Relaxed structures: AgAlO2

In AgAlO2, every Ag atom was replaced by Cu, In or Hg. Each began in the structure of AgAlO2, and the atoms and the lattice relaxed within its symmetry.

AgAlO2 (R-3m), unstable to distortion according to a learned potential, relaxed in r2SCAN (VASP):
{"group": "R-3m", "cell": {"a": 2.859, "c": 17.67}, "sites": [["Ag", "3b", 0, 0, 0.5], ["Al", "3a", 0, 0, 0], ["O", "6c", 0, 0, 0.2781]]}

InAlO2 (R-3m), unstable to distortion according to a learned potential, relaxed in r2SCAN (VASP):
{"group": "R-3m", "cell": {"a": 2.886, "c": 19.204}, "sites": [["Al", "3a", 0, 0, 0], ["In", "3b", 0, 0, 0.5], ["O", "6c", 0, 0, 0.2825]]}

HgAlO2 (R-3m), unstable to distortion according to a learned potential, relaxed in r2SCAN (VASP):
{"group": "R-3m", "cell": {"a": 2.882, "c": 19.402}, "sites": [["Al", "3a", 0, 0, 0], ["Hg", "3b", 0, 0, 0.5], ["O", "6c", 0, 0, 0.2839]]}

InAlO2 (R-3m), held on the lattice of AgAlO2, relaxed in r2SCAN (VASP):
{"group": "R-3m", "cell": {"a": 2.859, "c": 17.67}, "sites": [["Al", "3a", 0, 0, 0], ["In", "3b", 0, 0, 0.5], ["O", "6c", 0, 0, 0.2808]]}

InAlO2 (R-3m), held on the lattice of AgAlO2, relaxed in PBEsol (VASP):
{"group": "R-3m", "cell": {"a": 2.859, "c": 17.59}, "sites": [["Al", "3a", 0, 0, 0], ["In", "3b", 0, 0, 0.5], ["O", "6c", 0, 0, 0.2803]]}
